Relaxed structures: CrSi2

In CrSi2, one Si atom in 18 was replaced by S, Cl or Zn. All runs used one cell of 27 atoms, in which the atoms and the lattice relaxed.

CrSi2 (P6222), relaxed in BEEF-vdW (VASP):
{"group": "P6_222", "cell": {"a": 4.396, "c": 6.346}, "sites": [["Cr", "3c", 0, 0.5, "2/3"], ["Si", "6i", 0.166, 0.332, 0]]}

S substituting for Si in CrSi2 (P6222), 1 in 18, relaxed in r2SCAN (VASP):
27
Lattice="0 -7.5811 0 6.5748 -3.7905 -0.0295 -2.22 -3.7905 6.3484" pbc="T T T"
Si 4.331 -8.818 -0.009
S 0 -6.294 0
Si 4.382 -6.324 -0.016
Cr 0 -3.827 0
Cr 4.375 -3.78 -0.015
Si 0 -1.305 0
Si 5.462 -10.748 2.133
Cr 3.276 -9.474 2.112
Si 1.084 -8.215 2.106
Si 5.459 -8.215 2.096
Si 3.29 -6.947 2.1
Cr 1.101 -5.678 2.1
Cr 5.48 -5.684 2.07
Si 3.281 -4.42 2.11
Si 1.094 -3.165 2.098
Si 3.261 -10.746 4.221
Cr 1.079 -9.474 4.207
Si -1.104 -8.215 4.223
Si 3.27 -8.215 4.213
Si 1.065 -6.947 4.219
Cr -1.126 -5.684 4.249
Cr 3.254 -5.678 4.219
Si 1.073 -4.42 4.209
Si -1.107 -3.167 4.186
Cr -0.02 -11.361 6.334
Si 0.024 -8.818 6.328
Si -0.027 -6.324 6.335

S substituting for Si in CrSi2 (P6222), 1 in 18, relaxed in PBEsol (VASP):
27
Lattice="0 -7.57 0 6.5703 -3.785 -0.0316 -2.2206 -3.785 6.3478" pbc="T T T"
Si 4.331 -8.814 -0.012
S 0 -6.267 0
Si 4.38 -6.316 -0.018
Cr 0 -3.844 0
Cr 4.373 -3.772 -0.017
Si 0 -1.293 0
Si 5.459 -10.729 2.124
Cr 3.273 -9.46 2.109
Si 1.087 -8.2 2.103
Si 5.459 -8.207 2.097
Si 3.286 -6.936 2.098
Cr 1.098 -5.668 2.1
Cr 5.482 -5.678 2.062
Si 3.282 -4.415 2.108
Si 1.091 -3.159 2.098
Si 3.258 -10.729 4.218
Cr 1.076 -9.46 4.208
Si -1.11 -8.207 4.219
Si 3.263 -8.2 4.213
Si 1.063 -6.936 4.218
Cr 3.252 -5.668 4.216
Si 1.068 -4.415 4.209
Si -1.109 -3.159 4.192
Cr -1.132 -5.678 4.254
Cr -0.024 -11.342 6.333
Si 0.018 -8.814 6.328
Si -0.03 -6.316 6.334

S substituting for Si in CrSi2 (P6222), 1 in 18, relaxed in BEEF-vdW (VASP):
27
Lattice="0 -7.6296 0 6.6187 -3.8148 -0.0293 -2.2346 -3.8148 6.3774" pbc="T T T"
Si 4.361 -8.876 -0.011
Si 4.411 -6.367 -0.016
S 0 -6.331 0
Cr 0 -3.858 0
Cr 4.405 -3.803 -0.016
Si 0 -1.31 0
Si 5.499 -10.818 2.142
Cr 3.297 -9.533 2.12
Si 1.09 -8.263 2.113
Si 5.496 -8.271 2.105
Si 3.313 -6.992 2.11
Cr 1.107 -5.713 2.113
Cr 5.518 -5.723 2.078
Si 3.302 -4.447 2.119
Si 1.102 -3.185 2.109
Si 3.282 -10.814 4.239
Cr 1.087 -9.533 4.228
Si -1.112 -8.271 4.243
Si 3.294 -8.263 4.235
Si 1.071 -6.992 4.238
Cr 3.277 -5.713 4.235
Si 1.082 -4.447 4.229
Si -1.115 -3.189 4.206
Cr -1.134 -5.723 4.27
Cr -0.021 -11.432 6.364
Si 0.023 -8.876 6.359
Si -0.027 -6.367 6.364

Cl substituting for Si in CrSi2 (P6222), 1 in 18, spin-polarized, relaxed in r2SCAN (VASP):
27
Lattice="0.0087 -7.6479 0.0594 6.5799 -3.8314 0.0516 -2.1663 -3.871 6.4166" pbc="T T T"
Si 2.193 -2.5 0.04
Cr 2.203 -7.668 0.134
Cr 6.567 -7.565 0.083
Si 4.338 -6.375 0.074
Si 6.539 -5.222 0.072
Cr 4.323 -3.82 0.054
Cl 0.213 -6.578 0.267
Cr 1.088 -5.756 2.149
Si 5.476 -8.32 2.184
Si 3.315 -7.053 2.21
Cr 5.488 -5.722 2.182
Si 3.255 -4.48 2.173
Si 1.086 -3.2 2.162
Cr 3.309 -9.567 2.254
Si 1.11 -8.357 2.262
Si 5.421 -10.894 2.4
Cr 3.238 -5.715 4.193
Si -1.106 -3.192 4.171
Si 1.098 -7.008 4.32
Cr -1.086 -5.724 4.327
Si 1.081 -4.464 4.32
Si 3.281 -10.853 4.364
Cr 1.07 -9.586 4.354
Si -1.126 -8.362 4.385
Si 3.312 -8.268 4.381
Si 2.246 -12.785 6.459
Si 0.055 -8.846 6.455

Cl substituting for Si in CrSi2 (P6222), 1 in 18, spin-polarized, relaxed in PBEsol (VASP):
27
Lattice="0.0052 -7.629 0.054 6.5774 -3.819 0.0426 -2.1739 -3.858 6.4023" pbc="T T T"
Si 2.189 -2.495 0.038
Cr 2.193 -7.645 0.129
Cr 6.559 -7.557 0.071
Si 4.338 -6.363 0.068
Si 6.533 -5.191 0.064
Cr 4.317 -3.813 0.058
Cl 0.238 -6.521 0.24
Cr 1.08 -5.746 2.142
Cr 3.295 -9.539 2.238
Si 1.097 -8.328 2.245
Si 5.472 -8.299 2.175
Si 3.308 -7.035 2.2
Cr 5.48 -5.71 2.169
Si 3.253 -4.466 2.165
Si 1.08 -3.191 2.155
Si 5.418 -10.852 2.348
Cr 3.233 -5.701 4.183
Si -1.11 -3.183 4.176
Si 3.271 -10.819 4.343
Cr 1.064 -9.559 4.336
Si 1.089 -6.989 4.308
Cr -1.096 -5.711 4.317
Si 1.073 -4.453 4.312
Si -1.134 -8.329 4.358
Si 3.297 -8.242 4.369
Si 2.242 -12.772 6.443
Si 0.05 -8.827 6.43

Cl substituting for Si in CrSi2 (P6222), 1 in 18, spin-polarized, relaxed in BEEF-vdW (VASP):
27
Lattice="0.0068 -7.6924 0.0533 6.6286 -3.852 0.0426 -2.1895 -3.8887 6.4399" pbc="T T T"
Si 2.209 -2.519 0.037
Cr 2.217 -7.713 0.126
Cr 6.613 -7.615 0.072
Si 4.372 -6.417 0.067
Si 6.587 -5.244 0.061
Cr 4.352 -3.842 0.053
Cl 0.226 -6.585 0.242
Si 5.513 -8.369 2.182
Si 3.336 -7.093 2.211
Cr 1.093 -5.789 2.158
Cr 5.523 -5.753 2.179
Si 3.275 -4.5 2.177
Si 1.093 -3.217 2.167
Cr 3.324 -9.618 2.255
Si 1.107 -8.397 2.258
Si 5.457 -10.952 2.381
Cr 3.258 -5.747 4.205
Si -1.116 -3.214 4.187
Si 1.096 -7.05 4.331
Cr -1.101 -5.757 4.341
Si 1.086 -4.489 4.332
Si 3.296 -10.912 4.371
Cr 1.073 -9.639 4.362
Si -1.139 -8.404 4.391
Si 3.331 -8.309 4.393
Si 2.254 -12.865 6.478
Si 0.055 -8.892 6.471

Zn substituting for Si in CrSi2 (P6222), 1 in 18, spin-polarized, relaxed in r2SCAN (VASP):
27
Lattice="0 -7.6107 0 6.605 -3.8053 0.0133 -2.1888 -3.8053 6.2833" pbc="T T T"
Cr 2.255 -7.644 0.012
Zn 0 -6.331 0
Si 2.169 -5.09 0.008
Cr 0 -3.745 0
Si 2.205 -2.544 0.008
Si 0 -1.237 0
Si 5.514 -10.794 2.088
Cr 3.31 -9.513 2.105
Si 1.097 -8.233 2.082
Si 5.515 -8.245 2.104
Si 3.331 -6.999 2.101
Cr 5.51 -5.712 2.111
Si 3.29 -4.424 2.086
Si 1.112 -3.167 2.106
Cr 1.129 -5.697 2.165
Cr 3.287 -5.697 4.131
Si 3.304 -10.778 4.191
Cr 1.106 -9.513 4.192
Si -1.099 -8.245 4.193
Si 3.319 -8.233 4.215
Si 1.085 -6.999 4.196
Cr -1.094 -5.712 4.185
Si 1.127 -4.424 4.21
Si -1.098 -3.183 4.209
Si 2.248 -12.701 6.289
Si 2.211 -10.154 6.289
Cr 2.161 -7.644 6.285

Zn substituting for Si in CrSi2 (P6222), 1 in 18, spin-polarized, relaxed in PBEsol (VASP) (doubtful):
27
Lattice="0 -7.6078 0 6.6017 -3.8039 0.0171 -2.184 -3.8039 6.273" pbc="T T T"
Zn 0 -6.326 0
Si 2.163 -5.092 0.012
Cr 4.345 -3.84 0.012
Cr 0 -3.742 0
Si 2.201 -2.542 0.006
Si 0 -1.237 0
Si 5.514 -10.786 2.085
Cr 3.308 -9.507 2.103
Si 1.101 -8.225 2.079
Si 5.517 -8.245 2.106
Si 3.32 -6.989 2.101
Cr 5.513 -5.713 2.111
Si 3.287 -4.431 2.091
Si 1.108 -3.164 2.102
Cr 1.121 -5.695 2.157
Cr 3.297 -5.695 4.133
Si 3.31 -10.772 4.188
Cr 1.109 -9.507 4.187
Si -1.099 -8.245 4.185
Si 3.317 -8.225 4.211
Si 1.098 -6.989 4.189
Cr -1.095 -5.713 4.179
Si 1.131 -4.431 4.199
Si -1.097 -3.178 4.205
Si 2.255 -12.7 6.278
Cr 0.073 -11.448 6.278
Si 2.217 -10.15 6.284

Zn substituting for Si in CrSi2 (P6222), 1 in 18, spin-polarized, relaxed in BEEF-vdW (VASP) (doubtful):
27
Lattice="0 -7.6641 0 6.6495 -3.8321 0.0147 -2.2022 -3.8321 6.3124" pbc="T T T"
Cr 2.275 -7.701 0.004
Zn 0 -6.375 0
Si 2.185 -5.123 0.012
Cr 4.375 -3.869 0.01
Cr 0 -3.767 0
Si 2.219 -2.563 0.006
Si 0 -1.253 0
Si 5.552 -10.871 2.105
Cr 3.331 -9.577 2.116
Si 1.104 -8.284 2.09
Si 5.555 -8.307 2.113
Si 3.347 -7.044 2.113
Cr 5.551 -5.754 2.122
Si 3.307 -4.46 2.103
Si 1.119 -3.189 2.114
Cr 1.131 -5.735 2.173
Si 3.329 -10.853 4.213
Cr 1.116 -9.577 4.211
Si -1.107 -8.307 4.214
Si 3.343 -8.284 4.237
Si 1.1 -7.044 4.214
Cr -1.104 -5.754 4.205
Cr 3.316 -5.735 4.154
Si 1.14 -4.46 4.224
Si -1.104 -3.207 4.222
Si 2.262 -12.788 6.315
Si 2.228 -10.227 6.321
